Crystal record: ScAlO3 (C2/c)

ScAlO3 was derived from LaMnO3 (R-3c) by replacing La by Sc, then replacing Mn by Al, then relaxing it anew from a structure of space group C2/c.

The geometry is from r2SCAN (our DFT code, 500 eV cutoff) under symmetry constraints. Single-point runs followed with G0W0@PBEsol (VASP). Values from PBE (our DFT code) and the machine-learned potential MACE-MPA-0 follow a separate relaxation.

Computing times, on virtual CPUs of a shared Intel Xeon (Granite Rapids) server
Method | k-points | One run
r2SCAN (our DFT code) | 6×6×6 | 1.9 min on 1 CPU
PBE (our DFT code) | 6×6×6 | 66 s on 1 CPU
HSE06 (our DFT code) | 3×3×3 | 69 s on 1 CPU
G0W0@PBEsol (VASP) | 3×3×3 | not given
MACE-MPA-0 | n/a | 1 s on 1 CPU
One run is the wall time to compute the 10-atom cell from scratch, at fixed geometry with those k-points, plus any analysis of its bands, orbitals and charges, which differs between methods.

A machine-learned potential finds that this structure, once disturbed, distorts and gains at least 28 meV per atom. The relaxed crystal lies within 0.1 Å of the higher symmetry R-3c. In a test of crystals so near a higher symmetry, about one in twenty had stopped over 1 meV per atom short of its minimum. The G0W0@PBEsol gap is rough, as its k-mesh is coarse.

The crystal is monoclinic, C2/c (No. 15), with a = 8.802 Å, b = 5.143 Å, c = 5.093 Å, β = 125.2°. Its sites are O 8f (0.202, 0.443, 0.144), 4e (0, 0.151, 1/4); Al 4d (1/4, 3/4, 0); Sc 4e (0, 0.244, 3/4). Sc has 3 O at 2.03 Å; Al has 6 O at 1.87 to 1.89 Å.

Property | r2SCAN | G0W0@PBEsol | PBE | MACE-MPA-0
Band gap (eV) | 4.52 | 6.43 | 3.97 | n/a
Formation energy (eV/atom) | −3.483 | n/a | −3.148 | −3.324
Volume per atom (Å³) | 9.42 | n/a | 9.70 | 9.65
Harmonic-mean electron mass (m_e) | 2.602 | n/a | 2.358 | n/a
Harmonic-mean hole mass (m_e) | 0.94 | n/a | 0.94 | n/a
Highest TO phonon at Γ (cm⁻¹) | n/a | n/a | 727 | 733

In r2SCAN the gap is direct; the valence edge is mainly O p; the conduction edge is mainly Sc d.

At 0 K, PBE finds it unstable, with imaginary vibration at the zone centre (down to 200i cm⁻¹).